Computed properties of Zr6BiSb2O6 (Fmmm)

Zr6BiSb2O6 was modelled from Zr2BiO2 (I4/mmm) by replacing 66.7% of the Bi by Sb in an ordered pattern.

Method
We optimised the atoms and lattice with plane-wave r2SCAN in VASP, keeping the symmetry. For comparison we relaxed it with PBEsol (GPAW) and the machine-learned potential MACE-MPA-0.

Computing times, on virtual CPUs of a shared AMD EPYC server
Method | k-points | One run
r2SCAN (VASP) | 7×7×7 | not given
PBEsol (GPAW) | 7×7×7 | 17 min on 8 CPUs
MACE-MPA-0 | n/a | under 1 s on 1 CPU
One run is the wall time to compute the 15-atom cell from scratch, at fixed geometry with those k-points, plus any analysis of its bands, orbitals and charges, which differs between methods.

The density of states is a broadened average over interpolated bands, and can be 20% or more from the value at the Fermi level itself.

Structure
The crystal is orthorhombic (Fmmm). Its primitive cell in extended XYZ format, in Å:
15
Lattice="-3.7355 -3.7355 0 1.8677 1.8677 5.7247 -3.7343 7.4698 0" pbc="T T T"
O 0.003 1.865 2.862
O -3.735 5.602 2.862
O -3.738 1.87 2.862
O -1.865 -0.003 2.862
O -5.602 3.734 2.862
O -1.87 3.738 2.862
Zr 0 3.735 3.988
Zr -3.725 7.461 4.005
Zr -3.744 3.744 4.005
Zr -5.593 5.593 1.72
Zr -5.611 1.876 1.72
Zr -1.867 1.867 1.737
Sb -7.469 3.734 0
Sb -3.735 3.735 0
Bi -3.735 0 0

Properties
Formation energy (eV/atom): r2SCAN gives −2.492, PBEsol gives −2.348, MACE-MPA-0 gives −2.234
Volume per atom (Å³): r2SCAN gives 15.97, PBEsol gives 15.51, MACE-MPA-0 gives 16.01
Bulk modulus (GPa): MACE-MPA-0 gives 105
Density of states within 0.4 eV of E_F (states/eV per atom): r2SCAN gives 0.28, PBEsol gives 0.31

It has no band gap in r2SCAN, and the states at the Fermi level are mainly Zr d.

Stability
At 0 K, MACE-MPA-0 finds no imaginary vibration in a supercell of 60 atoms.